Orthorhombic Al7N2P3As2 from first principles

Al7N2P3As2 was built from Ga7N2P3As2 (Imm2; itself made from GaP by substitution) by replacing Ga by Al.

We optimised the atoms and lattice with plane-wave PBEsol in VASP, keeping the symmetry. For comparison we relaxed it with the machine-learned potential PET-OMat-S.

Computing times, on virtual CPUs of a shared server
Method | k-points | One run
PBEsol (VASP) | 7×7×7 | 2.9 min on 2 CPUs
PET-OMat-S | n/a | under 1 s on 1 CPU
One run is the wall time to compute the 14-atom cell from scratch, at fixed geometry with those k-points, plus any analysis of its bands, orbitals and charges, which differs between methods.

The formation energy's elemental references include orthorhombic P.

data_Al7N2P3As2
_symmetry_space_group_name_H-M 'Imm2'
_symmetry_Int_Tables_number 44
_cell_length_a 3.714
_cell_length_b 3.717
_cell_length_c 35.501
_cell_angle_alpha 90
_cell_angle_beta 90
_cell_angle_gamma 90
loop_
_atom_site_label
_atom_site_fract_x
_atom_site_fract_y
_atom_site_fract_z
N1 0 0.5 0.2547
N2 0 0.5 0.3855
P1 0 0.5 0.1131
P2 0.5 0 0.1928
P3 0.5 0 0.0331
Al1 0 0 0.993
Al2 0 0 0.5731
Al3 0 0 0.1532
Al4 0 0 0.7325
Al5 0 0 0.2778
Al6 0 0 0.8624
Al7 0 0 0.408
As1 0.5 0 0.3201
As2 0.5 0 0.4507

At 0 K, PET-OMat-S finds no imaginary vibration in a supercell of 56 atoms.

Property | PBEsol | PET-OMat-S
Band gap (eV) | 0.31 | n/a
Formation energy (eV/atom) | −0.568 | −0.586
Volume per atom (Å³) | 17.50 | 17.93
Bulk modulus (GPa) | n/a | 94
Harmonic-mean electron mass (m_e) | 0.186 | n/a

In PBEsol the gap is direct; the valence edge is mainly As p and P p. Local-orbital PBEsol in the program CP2K has no result, as it failed a test of convergence.